Tetragonal Ag4SeF2 from first principles

This crystal was derived from Ag4SF2 (I4/mmm) by replacing S by Se.

How was it computed?
We optimised the atoms and lattice with plane-wave HSE06+D3 in VASP, keeping the symmetry. For comparison we relaxed it with r2SCAN+D3(BJ) (VASP) and the machine-learned potential SevenNet-l3i5+D3(BJ).

Computing times, on virtual CPUs of a shared Intel Xeon server
Method | k-points | One run
HSE06+D3 (VASP) | 3×3×3 | 6.9 min on 2 CPUs
r2SCAN+D3(BJ) (VASP) | 6×6×6 | 6.4 min on 1 CPU
r2SCAN+rVV10 (VASP) | 6×6×6 | 8.1 min on 2 CPUs
HLE17 (VASP) | 6×6×6 | 7.7 min on 1 CPU
revPBE0 (VASP) | 3×3×3 | 1.7 min on 4 CPUs
HSE06+BSE (VASP) | 6×6×6 | 24 min on 16 CPUs
SevenNet-l3i5+D3(BJ) | n/a | under 1 s on 1 CPU
One run is the wall time to compute the 7-atom cell from scratch, at fixed geometry with those k-points, plus any analysis of its bands, orbitals and charges, which differs between methods. Semilocal runs correct the energies, forces and stresses of HSE06+D3 (VASP) for a coarse k-mesh, and a single run's time leaves them out. The time of a method with +BSE in its name includes its semilocal bands and screening, but not the run whose gap it borrows.

A machine-learned potential finds that this structure, once disturbed, distorts and gains at least 164 meV per atom. HSE06+D3 (VASP): In tests on layered crystals, this functional mostly had a layer's own lattice within 1%, but put the layers 2 to 3% too far apart. The HSE06+D3 k-mesh is coarse, which can put its gap about 0.05 eV off.

Where are the atoms?
The crystal is tetragonal, I4/mmm (No. 139), with a = 5.000 Å, c = 11.955 Å. Its sites are F 4e (0, 0, 0.3773); Se 2a (0, 0, 0); Ag 4c (0, 1/2, 0), 4e (0, 0, 0.2057).

What does the calculation predict?
Property | HSE06+D3 | r2SCAN+D3(BJ) | SevenNet-l3i5+D3(BJ)
Band gap (eV) | 1.98 | 1.03 | n/a
Formation energy (eV/atom) | n/a | −0.559 | −0.411
Volume per atom (Å³) | 21.35 | 20.28 | 21.21
Harmonic-mean electron mass (m_e) | n/a | 0.411 | n/a
Harmonic-mean hole mass (m_e) | n/a | 0.83 | n/a

In HSE06+D3 the gap is indirect; the conduction edge is mainly Ag d and Ag s. HLE17 in the program VASP disagrees on the harmonic-mean hole mass, giving 1.18 m_e. revPBE0 typically makes a semiconductor's gap 0.6 eV too wide. The hybrid revPBE0 in the program VASP disagrees on the band gap, giving 2.75 eV. Excitons were added by the Bethe-Salpeter equation (HSE06+BSE, in VASP), on r2SCAN bands moved rigidly to the gap of HSE06+D3. The equation's k-mesh and limited bands can put its refractive index 5% off, or 10% near the absorption edge. HSE06's gap is often 1 to 3 eV too narrow in a wide-gap crystal, and about 1 eV in a thin film, which puts the excitons too low by as much, and an index up to 15% too high. In HSE06+BSE, the mean refractive index at 589 nm is 2.46.

What is known of its stability?
At 0 K, SevenNet-l3i5+D3(BJ) finds it unstable, with imaginary vibration at the zone centre (down to 66i cm⁻¹).